Relaxed structures: Nb3Pb

The amount of In in Nb3Pb was varied, by putting it in place of one Pb atom in cells of 32 and 16 atoms. In each cell the atoms and the lattice relaxed.

Nb3Pb (Pm-3n), relaxed in LAK (VASP):
{"group": "Pm-3n", "cell": {"a": 5.457}, "sites": [["Nb", "6c", 0, 0.5, 0.25], ["Pb", "2a", 0, 0, 0]]}

In substituting for Pb in Nb3Pb (Pm-3n), 12.5% In, relaxed in PBE (VASP):
{"group": "Im-3", "cell": {"a": 10.724}, "sites": [["In", "2a", 0, 0, 0], ["Nb", "24g", 0, 0.1243, 0.248], ["Nb", "24g", 0, 0.3747, 0.2497], ["Pb", "6b", 0, 0, 0.5], ["Pb", "8c", 0.25, 0.25, 0.25]]}

In substituting for Pb in Nb3Pb (Pm-3n), 25% In, relaxed in PBE (VASP):
{"group": "Fm-3", "cell": {"a": 10.713}, "sites": [["In", "4a", 0, 0, 0], ["Nb", "48h", 0, 0.1244, 0.2473], ["Pb", "4b", 0, 0, 0.5], ["Pb", "8c", 0.25, 0.25, 0.25]]}

In substituting for Pb in Nb3Pb (Pm-3n), 25% In, relaxed in LAK (VASP):
{"group": "Fm-3", "cell": {"a": 10.899}, "sites": [["In", "4a", 0, 0, 0], ["Nb", "48h", 0, 0.1248, 0.2485], ["Pb", "4b", 0, 0, 0.5], ["Pb", "8c", 0.25, 0.25, 0.25]]}
